Relaxed structures: Cr2Pd9Sb

One point defect at a time was put into Cr2Pd9Sb: Sb-on-Pd antisite (site 1 of 4); Pd vacancy (site 2 of 4); C interstitial. The perfect cell has 24 atoms. Its lattice was held, and the atoms relaxed.

A neutral Sb-on-Pd antisite (site 1 of 4) in Cr2Pd9Sb (P4/mmm), 24-atom cell, spin-polarized, relaxed in r2SCAN:
{"group": "I4/mmm", "cell": {"a": 5.582, "c": 23.466}, "sites": [["Cr", "8g", 0, 0.5, 0.1709], ["Pd", "2b", 0, 0, 0.5], ["Pd", "4e", 0, 0, 0.1686], ["Pd", "4e", 0, 0, 0.3316], ["Pd", "8f", 0.25, 0.25, 0.25], ["Pd", "16m", 0.2496, 0.2496, 0.0864], ["Sb", "2a", 0, 0, 0], ["Sb", "4c", 0, 0.5, 0]]}

A neutral Sb-on-Pd antisite (site 1 of 4) in Cr2Pd9Sb (P4/mmm), 24-atom cell, spin-polarized, relaxed in PBEsol:
{"group": "I4/mmm", "cell": {"a": 5.512, "c": 23.256}, "sites": [["Cr", "8g", 0, 0.5, 0.1714], ["Pd", "2b", 0, 0, 0.5], ["Pd", "4e", 0, 0, 0.1693], ["Pd", "4e", 0, 0, 0.3303], ["Pd", "8f", 0.25, 0.25, 0.25], ["Pd", "16m", 0.2496, 0.2496, 0.4117], ["Sb", "2a", 0, 0, 0], ["Sb", "4c", 0, 0.5, 0]]}

A neutral Pd vacancy (site 2 of 4) in Cr2Pd9Sb (P4/mmm), 24-atom cell, spin-polarized, relaxed in r2SCAN:
{"group": "Fmmm", "cell": {"a": 7.894, "b": 7.894, "c": 23.466}, "sites": [["Cr", "16n", 0.2469, 0, 0.0787], ["Pd", "4b", 0, 0, 0.5], ["Pd", "8c", 0, 0.25, 0.25], ["Pd", "8e", 0.25, 0.25, 0], ["Pd", "8i", 0, 0, 0.1634], ["Pd", "8i", 0, 0, 0.3366], ["Pd", "16j", 0.25, 0.25, 0.1624], ["Pd", "16m", 0, 0.2449, 0.0798], ["Sb", "8d", 0.25, 0, 0.25]]}

A neutral Pd vacancy (site 2 of 4) in Cr2Pd9Sb (P4/mmm), 24-atom cell, spin-polarized, relaxed in PBEsol:
{"group": "Fmmm", "cell": {"a": 7.795, "b": 7.795, "c": 23.256}, "sites": [["Cr", "16n", 0.2479, 0, 0.0786], ["Pd", "4b", 0, 0, 0.5], ["Pd", "8c", 0, 0.25, 0.25], ["Pd", "8e", 0.25, 0.25, 0], ["Pd", "8i", 0, 0, 0.1627], ["Pd", "8i", 0, 0, 0.3383], ["Pd", "16j", 0.25, 0.25, 0.1614], ["Pd", "16m", 0, 0.2418, 0.0793], ["Sb", "8d", 0.25, 0, 0.25]]}

A neutral C interstitial in Cr2Pd9Sb (P4/mmm), 24-atom cell, spin-polarized, relaxed in r2SCAN:
{"group": "I4mm", "cell": {"a": 5.582, "c": 23.466}, "sites": [["C", "2a", 0, 0, 0.4088], ["Cr", "4b", 0, 0.5, 0.1709], ["Cr", "4b", 0, 0.5, 0.3263], ["Pd", "2a", 0, 0, 0.1684], ["Pd", "2a", 0, 0, 0.3268], ["Pd", "2a", 0, 0, 0.5002], ["Pd", "2a", 0, 0, 0.6676], ["Pd", "2a", 0, 0, 0.8311], ["Pd", "2a", 0, 0, 0.9999], ["Pd", "8c", 0.2458, 0.2458, 0.9139], ["Pd", "8c", 0.2482, 0.2482, 0.7485], ["Pd", "8c", 0.2497, 0.2497, 0.088], ["Sb", "4b", 0, 0.5, 0.0086]]}

A neutral C interstitial in Cr2Pd9Sb (P4/mmm), 24-atom cell, spin-polarized, relaxed in PBEsol:
{"group": "I4mm", "cell": {"a": 5.512, "c": 23.256}, "sites": [["C", "2a", 0, 0, 0.4098], ["Cr", "4b", 0, 0.5, 0.1709], ["Cr", "4b", 0, 0.5, 0.3257], ["Pd", "2a", 0, 0, 0.0002], ["Pd", "2a", 0, 0, 0.1688], ["Pd", "2a", 0, 0, 0.3269], ["Pd", "2a", 0, 0, 0.5004], ["Pd", "2a", 0, 0, 0.6682], ["Pd", "2a", 0, 0, 0.8304], ["Pd", "8c", 0.245, 0.245, 0.9133], ["Pd", "8c", 0.2486, 0.2486, 0.7485], ["Pd", "8c", 0.2498, 0.2498, 0.0889], ["Sb", "4b", 0, 0.5, 0.0078]]}
